Relaxed structures: Sc2S3

In Sc2S3, a fraction x of the Sc atoms was replaced by Y. Every composition used one cell of 10 atoms with 4 of these sites, and the atoms and the lattice relaxed.

Sc2S3 (P-3m1), relaxed in rVV10 (our DFT code):
{"group": "P-3m1", "cell": {"a": 3.747, "c": 8.977}, "sites": [["S", "1a", 0, 0, 0], ["S", "2d", "1/3", "2/3", 0.3272], ["Sc", "2d", "1/3", "2/3", 0.8092]]}

Sc2S3 (started in P-3m1), relaxed in optPBE-vdW (VASP):
{"group": "C2/m", "cell": {"a": 6.484, "b": 3.744, "c": 9.123, "beta": 90.03}, "sites": [["S", "2a", 0, 0, 0], ["S", "4i", 0.1669, 0.5, 0.3221], ["Sc", "4i", 0.1665, 0.5, 0.8126]]}

Sc2S3 (started in P-3m1), relaxed in HSE06+D3(BJ) (our DFT code):
{"group": "C2/m", "cell": {"a": 6.365, "b": 3.676, "c": 8.728, "beta": 90.01}, "sites": [["S", "2a", 0, 0, 0], ["S", "4i", 0.1667, 0.5, 0.3314], ["Sc", "4i", 0.1667, 0.5, 0.8079]]}

Sc2S3 (P-3m1), relaxed in LDA (CP2K):
{"group": "P-3m1", "cell": {"a": 3.635, "c": 8.753}, "sites": [["S", "1a", 0, 0, 0], ["S", "2d", "1/3", "2/3", 0.3296], ["Sc", "2d", "1/3", "2/3", 0.8114]]}

YSc3S6 (Cm), relaxed in rVV10 (our DFT code):
{"group": "Cm", "cell": {"a": 19.154, "b": 3.823, "c": 6.628, "beta": 110.23}, "sites": [["S", "2a", 0.1643, 0.5, 0.9801], ["S", "2a", 0.1688, 0, 0.5206], ["S", "2a", 0.3366, 0.5, 0.5022], ["S", "2a", 0.3383, 0, 0.006], ["S", "2a", 0.4969, 0.5, 0.9909], ["S", "2a", 0.4974, 0, 0.5026], ["Sc", "2a", 0.0954, 0, 0.7609], ["Sc", "2a", 0.4022, 0, 0.7345], ["Sc", "2a", 0.4031, 0.5, 0.2378], ["Y", "2a", 0.0969, 0.5, 0.2643]]}

YSc3S6 (Cm), relaxed in HSE06+D3(BJ) (our DFT code):
{"group": "Cm", "cell": {"a": 18.622, "b": 3.752, "c": 6.509, "beta": 110.44}, "sites": [["S", "2a", 0.0027, 0.5, 0.4975], ["S", "2a", 0.0031, 0, 0.0091], ["S", "2a", 0.1637, 0.5, 0.9957], ["S", "2a", 0.1655, 0, 0.5006], ["S", "2a", 0.3291, 0.5, 0.4755], ["S", "2a", 0.3338, 0, 0.0192], ["Sc", "2a", 0.0972, 0, 0.763], ["Sc", "2a", 0.0986, 0.5, 0.2662], ["Sc", "2a", 0.4051, 0.5, 0.239], ["Y", "2a", 0.4013, 0, 0.7342]]}

YScS3 (C2/m), relaxed in rVV10 (our DFT code):
{"group": "C2/m", "cell": {"a": 19.116, "b": 3.899, "c": 6.774, "beta": 110.69}, "sites": [["S", "2a", 0, 0, 0], ["S", "2d", 0, 0.5, 0.5], ["S", "4i", 0.1628, 0.5, 0.9768], ["S", "4i", 0.1694, 0, 0.5231], ["Sc", "4i", 0.0966, 0, 0.761], ["Y", "4i", 0.1005, 0.5, 0.2684]]}

YScS3 (C2/m), relaxed in optPBE-vdW (VASP):
{"group": "C2/m", "cell": {"a": 19.451, "b": 3.892, "c": 6.759, "beta": 110.29}, "sites": [["S", "2a", 0, 0, 0], ["S", "2d", 0, 0.5, 0.5], ["S", "4i", 0.1601, 0.5, 0.975], ["S", "4i", 0.1661, 0, 0.5189], ["Sc", "4i", 0.0949, 0, 0.7592], ["Y", "4i", 0.098, 0.5, 0.2662]]}

YScS3 (C2/m), relaxed in r2SCAN+rVV10 (our DFT code):
{"group": "C2/m", "cell": {"a": 19.12, "b": 3.87, "c": 6.725, "beta": 110.48}, "sites": [["S", "2a", 0, 0, 0], ["S", "2d", 0, 0.5, 0.5], ["S", "4i", 0.1611, 0.5, 0.9746], ["S", "4i", 0.1676, 0, 0.5212], ["Sc", "4i", 0.0952, 0, 0.7596], ["Y", "4i", 0.0995, 0.5, 0.2672]]}

YScS3 (C2/m), relaxed in HSE06+D3(BJ) (our DFT code):
{"group": "C2/m", "cell": {"a": 18.507, "b": 3.83, "c": 6.663, "beta": 110.92}, "sites": [["S", "2a", 0, 0, 0], ["S", "2d", 0, 0.5, 0.5], ["S", "4i", 0.1648, 0.5, 0.9762], ["S", "4i", 0.1718, 0, 0.5276], ["Sc", "4i", 0.0959, 0, 0.761], ["Y", "4i", 0.1031, 0.5, 0.2699]]}

YScS3 (C2/m), relaxed in LDA (CP2K):
{"group": "C2/m", "cell": {"a": 18.544, "b": 3.781, "c": 6.577, "beta": 110.74}, "sites": [["S", "2a", 0, 0, 0], ["S", "2d", 0, 0.5, 0.5], ["S", "4i", 0.1643, 0.5, 0.9767], ["S", "4i", 0.1712, 0, 0.5283], ["Sc", "4i", 0.0942, 0, 0.7602], ["Y", "4i", 0.1013, 0.5, 0.269]]}

Y3ScS6 (Cm), relaxed in rVV10 (our DFT code):
{"group": "Cm", "cell": {"a": 19.217, "b": 3.975, "c": 6.889, "beta": 111.0}, "sites": [["S", "2a", 0.1681, 0, 0.8356], ["S", "2a", 0.1703, 0.5, 0.3356], ["S", "2a", 0.3332, 0, 0.6866], ["S", "2a", 0.3377, 0.5, 0.1524], ["S", "2a", 0.4972, 0, 0.493], ["S", "2a", 0.4976, 0.5, 0.0011], ["Sc", "2a", 0.4015, 0, 0.0675], ["Y", "2a", 0.0976, 0.5, 0.9316], ["Y", "2a", 0.0989, 0, 0.4313], ["Y", "2a", 0.3979, 0.5, 0.5651]]}

Y3ScS6 (Cm), relaxed in HSE06+D3(BJ) (our DFT code):
{"group": "Cm", "cell": {"a": 18.629, "b": 3.909, "c": 6.78, "beta": 111.32}, "sites": [["S", "2a", 0.17, 0, 0.5017], ["S", "2a", 0.1728, 0.5, 0.0083], ["S", "2a", 0.3313, 0, 0.9761], ["S", "2a", 0.3358, 0.5, 0.5228], ["S", "2a", 0.497, 0, 0.5017], ["S", "2a", 0.4975, 0.5, 0.9934], ["Sc", "2a", 0.402, 0, 0.7352], ["Y", "2a", 0.098, 0.5, 0.2641], ["Y", "2a", 0.1003, 0, 0.7677], ["Y", "2a", 0.3955, 0.5, 0.2291]]}

Y2S3 (P-3m1), relaxed in r2SCAN+D3(BJ) (our DFT code):
{"group": "P-3m1", "cell": {"a": 4.017, "c": 8.985}, "sites": [["S", "1a", 0, 0, 0], ["S", "2d", "1/3", "2/3", 0.3321], ["Y", "2d", "1/3", "2/3", 0.8017]]}

Y2S3 (P-3m1), relaxed in rVV10 (our DFT code):
{"group": "P-3m1", "cell": {"a": 4.049, "c": 8.973}, "sites": [["S", "1a", 0, 0, 0], ["S", "2d", "1/3", "2/3", 0.3359], ["Y", "2d", "1/3", "2/3", 0.7993]]}

Y2S3 (started in P-3m1), relaxed in optPBE-vdW (VASP):
{"group": "C2/m", "cell": {"a": 6.991, "b": 4.036, "c": 9.175, "beta": 90.01}, "sites": [["S", "2a", 0, 0, 0], ["S", "4i", 0.1666, 0.5, 0.6707], ["Y", "4i", 0.1667, 0.5, 0.196]]}

Y2S3 (P-3m1), relaxed in r2SCAN+rVV10 (our DFT code):
{"group": "P-3m1", "cell": {"a": 4.02, "c": 8.995}, "sites": [["S", "1a", 0, 0, 0], ["S", "2d", "1/3", "2/3", 0.3321], ["Y", "2d", "1/3", "2/3", 0.8018]]}

Y2S3 (P-3m1), relaxed in HSE06+D3(BJ) (our DFT code):
{"group": "P-3m1", "cell": {"a": 3.988, "c": 8.671}, "sites": [["S", "1a", 0, 0, 0], ["S", "2d", "1/3", "2/3", 0.3398], ["Y", "2d", "1/3", "2/3", 0.7974]]}

Y2S3 (P-3m1), relaxed in LDA (CP2K):
{"group": "P-3m1", "cell": {"a": 3.93, "c": 8.715}, "sites": [["S", "1a", 0, 0, 0], ["S", "2d", "1/3", "2/3", 0.339], ["Y", "2d", "1/3", "2/3", 0.8009]]}
